Relaxed structures: NbIr2Rh

In NbIr2Rh, one Nb atom in 8 was replaced by Zr or Mo. All runs used one cell of 32 atoms, in which the atoms and the lattice relaxed.

NbIr2Rh (P4/mmm), relaxed in HSE06:
{"group": "P4/mmm", "cell": {"a": 3.877, "c": 3.852}, "sites": [["Ir", "2e", 0, 0.5, 0.5], ["Nb", "1a", 0, 0, 0], ["Rh", "1c", 0.5, 0.5, 0]]}

NbIr2Rh (P4/mmm), relaxed in HSE12s:
{"group": "P4/mmm", "cell": {"a": 3.867, "c": 3.841}, "sites": [["Ir", "2e", 0, 0.5, 0.5], ["Nb", "1a", 0, 0, 0], ["Rh", "1c", 0.5, 0.5, 0]]}

Zr substituting for Nb in NbIr2Rh (P4/mmm), 1 in 8, relaxed in r2SCAN:
{"group": "I4/mmm", "cell": {"a": 7.802, "c": 15.537}, "sites": [["Ir", "16n", 0, 0.2492, 0.3748], ["Ir", "16n", 0, 0.2532, 0.1266], ["Nb", "2b", 0, 0, 0.5], ["Nb", "4c", 0, 0.5, 0], ["Nb", "4d", 0, 0.5, 0.25], ["Nb", "4e", 0, 0, 0.2489], ["Rh", "8f", 0.25, 0.25, 0.25], ["Rh", "8h", 0.2472, 0.2472, 0.5], ["Zr", "2a", 0, 0, 0]]}

Zr substituting for Nb in NbIr2Rh (P4/mmm), 1 in 8, relaxed in PBEsol:
{"group": "I4/mmm", "cell": {"a": 7.759, "c": 15.475}, "sites": [["Ir", "16n", 0, 0.2492, 0.3748], ["Ir", "16n", 0, 0.2529, 0.1265], ["Nb", "2b", 0, 0, 0.5], ["Nb", "4c", 0, 0.5, 0], ["Nb", "4d", 0, 0.5, 0.25], ["Nb", "4e", 0, 0, 0.249], ["Rh", "8f", 0.25, 0.25, 0.25], ["Rh", "8h", 0.2474, 0.2474, 0.5], ["Zr", "2a", 0, 0, 0]]}

Zr substituting for Nb in NbIr2Rh (P4/mmm), 1 in 8, relaxed in r2SCAN+SOC:
{"group": "I4/mmm", "cell": {"a": 7.799, "c": 15.554}, "sites": [["Ir", "16n", 0, 0.2492, 0.3748], ["Ir", "16n", 0, 0.2531, 0.1266], ["Nb", "2b", 0, 0, 0.5], ["Nb", "4c", 0, 0.5, 0], ["Nb", "4d", 0, 0.5, 0.25], ["Nb", "4e", 0, 0, 0.2489], ["Rh", "8f", 0.25, 0.25, 0.25], ["Rh", "8h", 0.2473, 0.2473, 0.5], ["Zr", "2a", 0, 0, 0]]}

Zr substituting for Nb in NbIr2Rh (P4/mmm), 1 in 8, relaxed in HSE06:
{"group": "I4/mmm", "cell": {"a": 7.766, "c": 15.445}, "sites": [["Ir", "16n", 0, 0.2493, 0.3748], ["Ir", "16n", 0, 0.2532, 0.1266], ["Nb", "2b", 0, 0, 0.5], ["Nb", "4c", 0, 0.5, 0], ["Nb", "4d", 0, 0.5, 0.25], ["Nb", "4e", 0, 0, 0.2489], ["Rh", "8f", 0.25, 0.25, 0.25], ["Rh", "8h", 0.2473, 0.2473, 0.5], ["Zr", "2a", 0, 0, 0]]}

Zr substituting for Nb in NbIr2Rh (P4/mmm), 1 in 8, relaxed in HSE12s:
{"group": "I4/mmm", "cell": {"a": 7.747, "c": 15.403}, "sites": [["Ir", "16n", 0, 0.2493, 0.3748], ["Ir", "16n", 0, 0.2532, 0.1267], ["Nb", "2b", 0, 0, 0.5], ["Nb", "4c", 0, 0.5, 0], ["Nb", "4d", 0, 0.5, 0.25], ["Nb", "4e", 0, 0, 0.2489], ["Rh", "8f", 0.25, 0.25, 0.25], ["Rh", "8h", 0.2473, 0.2473, 0.5], ["Zr", "2a", 0, 0, 0]]}

Mo substituting for Nb in NbIr2Rh (P4/mmm), 1 in 8, relaxed in r2SCAN:
{"group": "I4/mmm", "cell": {"a": 7.785, "c": 15.468}, "sites": [["Ir", "16n", 0, 0.2478, 0.1239], ["Ir", "16n", 0, 0.2503, 0.3751], ["Mo", "2a", 0, 0, 0], ["Nb", "2b", 0, 0, 0.5], ["Nb", "4c", 0, 0.5, 0], ["Nb", "4d", 0, 0.5, 0.25], ["Nb", "4e", 0, 0, 0.2509], ["Rh", "8f", 0.25, 0.25, 0.25], ["Rh", "8h", 0.2479, 0.2479, 0]]}

Mo substituting for Nb in NbIr2Rh (P4/mmm), 1 in 8, relaxed in PBEsol:
{"group": "I4/mmm", "cell": {"a": 7.744, "c": 15.409}, "sites": [["Ir", "16n", 0, 0.2479, 0.124], ["Ir", "16n", 0, 0.2504, 0.3751], ["Mo", "2a", 0, 0, 0], ["Nb", "2b", 0, 0, 0.5], ["Nb", "4c", 0, 0.5, 0], ["Nb", "4d", 0, 0.5, 0.25], ["Nb", "4e", 0, 0, 0.2508], ["Rh", "8f", 0.25, 0.25, 0.25], ["Rh", "8h", 0.248, 0.248, 0]]}

Mo substituting for Nb in NbIr2Rh (P4/mmm), 1 in 8, relaxed in r2SCAN+SOC:
{"group": "I4/mmm", "cell": {"a": 7.783, "c": 15.481}, "sites": [["Ir", "16n", 0, 0.2479, 0.1239], ["Ir", "16n", 0, 0.2503, 0.3751], ["Mo", "2a", 0, 0, 0], ["Nb", "2b", 0, 0, 0.5], ["Nb", "4c", 0, 0.5, 0], ["Nb", "4d", 0, 0.5, 0.25], ["Nb", "4e", 0, 0, 0.2508], ["Rh", "8f", 0.25, 0.25, 0.25], ["Rh", "8h", 0.248, 0.248, 0]]}

Mo substituting for Nb in NbIr2Rh (P4/mmm), 1 in 8, relaxed in HSE06:
{"group": "I4/mmm", "cell": {"a": 7.747, "c": 15.38}, "sites": [["Ir", "16n", 0, 0.2478, 0.1238], ["Ir", "16n", 0, 0.2505, 0.3751], ["Mo", "2a", 0, 0, 0], ["Nb", "2b", 0, 0, 0.5], ["Nb", "4c", 0, 0.5, 0], ["Nb", "4d", 0, 0.5, 0.25], ["Nb", "4e", 0, 0, 0.2509], ["Rh", "8f", 0.25, 0.25, 0.25], ["Rh", "8h", 0.2479, 0.2479, 0]]}

Mo substituting for Nb in NbIr2Rh (P4/mmm), 1 in 8, relaxed in HSE12s:
{"group": "I4/mmm", "cell": {"a": 7.728, "c": 15.336}, "sites": [["Ir", "16n", 0, 0.2478, 0.1238], ["Ir", "16n", 0, 0.2504, 0.3751], ["Mo", "2a", 0, 0, 0], ["Nb", "2b", 0, 0, 0.5], ["Nb", "4c", 0, 0.5, 0], ["Nb", "4d", 0, 0.5, 0.25], ["Nb", "4e", 0, 0, 0.2509], ["Rh", "8f", 0.25, 0.25, 0.25], ["Rh", "8h", 0.2479, 0.2479, 0]]}
